Relaxed structures: TiB2

Superlattices of TiB2 and VB2 were built with (0001) interfaces. Each has n planes of Ti and then n of V, and n was varied. Each stands free: its atoms and lattice relaxed, so the two kinds of layer share one in-plane lattice. The two pure crystals are given unstrained, in the same structure.

TiB2 (P6/mmm), relaxed in optB88-vdW (VASP):
{"group": "P6/mmm", "cell": {"a": 3.028, "c": 3.24}, "sites": [["B", "2d", "1/3", "2/3", 0.5], ["Ti", "1a", 0, 0, 0]]}

TiB2 (P6/mmm), relaxed in OFR2 (VASP):
{"group": "P6/mmm", "cell": {"a": 3.028, "c": 3.215}, "sites": [["B", "2d", "1/3", "2/3", 0.5], ["Ti", "1a", 0, 0, 0]]}

TiVB4 (P6/mmm), 1 + 1 superlattice, relaxed in r2SCAN (our DFT code):
{"group": "P6/mmm", "cell": {"a": 3.004, "c": 6.235}, "sites": [["B", "4h", "1/3", "2/3", 0.2433], ["Ti", "1b", 0, 0, 0.5], ["V", "1a", 0, 0, 0]]}

TiVB4 (P6/mmm), 1 + 1 superlattice, relaxed in PBEsol (our DFT code):
{"group": "P6/mmm", "cell": {"a": 2.998, "c": 6.172}, "sites": [["B", "4h", "1/3", "2/3", 0.2435], ["Ti", "1b", 0, 0, 0.5], ["V", "1a", 0, 0, 0]]}

TiVB4 (P6/mmm), 1 + 1 superlattice, relaxed in optB88-vdW (VASP):
{"group": "P6/mmm", "cell": {"a": 3.01, "c": 6.287}, "sites": [["B", "4h", "1/3", "2/3", 0.2439], ["Ti", "1b", 0, 0, 0.5], ["V", "1a", 0, 0, 0]]}

TiVB4 (P6/mmm), 1 + 1 superlattice, relaxed in OFR2 (VASP):
{"group": "P6/mmm", "cell": {"a": 3.009, "c": 6.219}, "sites": [["B", "4h", "1/3", "2/3", 0.2433], ["Ti", "1b", 0, 0, 0.5], ["V", "1a", 0, 0, 0]]}

TiVB4 (P6/mmm), 1 + 1 superlattice, relaxed in r2SCAN+rVV10 (VASP):
{"group": "P6/mmm", "cell": {"a": 3.005, "c": 6.232}, "sites": [["B", "4h", "1/3", "2/3", 0.2433], ["Ti", "1b", 0, 0, 0.5], ["V", "1a", 0, 0, 0]]}

TiVB4 (P6/mmm), 2 + 2 superlattice, relaxed in r2SCAN (our DFT code):
{"group": "P6/mmm", "cell": {"a": 3.007, "c": 12.441}, "sites": [["B", "2c", "1/3", "2/3", 0], ["B", "2d", "1/3", "2/3", 0.5], ["B", "4h", "1/3", "2/3", 0.2421], ["Ti", "2e", 0, 0, 0.3694], ["V", "2e", 0, 0, 0.1192]]}

TiVB4 (P6/mmm), 2 + 2 superlattice, relaxed in PBEsol (our DFT code):
{"group": "P6/mmm", "cell": {"a": 3.001, "c": 12.316}, "sites": [["B", "2c", "1/3", "2/3", 0], ["B", "2d", "1/3", "2/3", 0.5], ["B", "4h", "1/3", "2/3", 0.2424], ["Ti", "2e", 0, 0, 0.3697], ["V", "2e", 0, 0, 0.1195]]}

TiVB4 (P6/mmm), 2 + 2 superlattice, relaxed in OFR2 (VASP):
{"group": "P6/mmm", "cell": {"a": 3.012, "c": 12.409}, "sites": [["B", "2c", "1/3", "2/3", 0], ["B", "2d", "1/3", "2/3", 0.5], ["B", "4h", "1/3", "2/3", 0.2421], ["Ti", "2e", 0, 0, 0.3694], ["V", "2e", 0, 0, 0.1192]]}

TiVB4 (P6/mmm), 2 + 2 superlattice, relaxed in r2SCAN+rVV10 (VASP):
{"group": "P6/mmm", "cell": {"a": 3.008, "c": 12.437}, "sites": [["B", "2c", "1/3", "2/3", 0], ["B", "2d", "1/3", "2/3", 0.5], ["B", "4h", "1/3", "2/3", 0.2421], ["Ti", "2e", 0, 0, 0.3695], ["V", "2e", 0, 0, 0.1193]]}

VB2 (P6/mmm), relaxed in OFR2 (VASP):
{"group": "P6/mmm", "cell": {"a": 2.991, "c": 3.005}, "sites": [["B", "2d", "1/3", "2/3", 0.5], ["V", "1a", 0, 0, 0]]}
